Crystal record: LiCoIrSi (R-3m)

LiCoIrSi was built from MnCo2Si (Fm-3m) by replacing Mn by Li, then making a 2 + 2 superlattice of Co and Ir (111) planes.

Structure relaxed by r2SCAN in a DFT program. Relaxed separately: PBEsol and the machine-learned potential SevenNet-0.

Computing times, on virtual CPUs of a shared Intel Xeon server
Method | k-points | One run
r2SCAN | 10×10×10 | 2 min on 1 CPU
PBEsol | 10×10×10 | 73 s on 1 CPU
r2SCAN+rVV10 | 10×10×10 | 73 s on 1 CPU
SevenNet-0 | n/a | 1.2 s on 1 CPU
One run is the wall time to compute the 8-atom cell from scratch, at fixed geometry with those k-points, plus any analysis of its bands, orbitals and charges, which differs between methods.

The properties listed below are for a state with no moment on Co. The density of states is a broadened average over interpolated bands, and can be 20% or more from the value at the Fermi level itself.

Property | Method and value
Formation energy (eV/atom) | r2SCAN gives −0.513, PBEsol gives −0.562, SevenNet-0 gives −0.530
Volume per atom (Å³) | r2SCAN gives 11.05, PBEsol gives 10.98, SevenNet-0 gives 11.59
Bulk modulus (GPa) | r2SCAN gives 217, PBEsol gives 217, SevenNet-0 gives 182
Density of states within 0.4 eV of E_F (states/eV per atom) | r2SCAN gives 0.40, PBEsol gives 0.56
Shear modulus (GPa) | r2SCAN gives 129, PBEsol gives 124, SevenNet-0 gives 59
Debye temperature from elasticity (K) | r2SCAN gives 514, PBEsol gives 505, SevenNet-0 gives 354

It has no band gap in r2SCAN, and the states at the Fermi level are mainly Co d and Ir d.

At 0 K, PBEsol finds no imaginary vibration at the zone centre.

The crystal is trigonal (R-3m). Its primitive cell in JSON:
{"lattice_angstrom": [[1.9798, -3.4291, 0.0], [-3.9595, 0.0, 0.0], [1.9798, 1.143, -6.5107]], "species": ["Si", "Si", "Li", "Li", "Ir", "Ir", "Co", "Co"], "fractional": [[0.2542, 0.5083, 0.7625], [0.7458, 0.4917, 0.2375], [0.0, 0.0, 0.0], [0.5, 0.0, 0.5], [0.8778, 0.7555, 0.6333], [0.1222, 0.2445, 0.3667], [0.3733, 0.7466, 0.1199], [0.6267, 0.2534, 0.8801]]}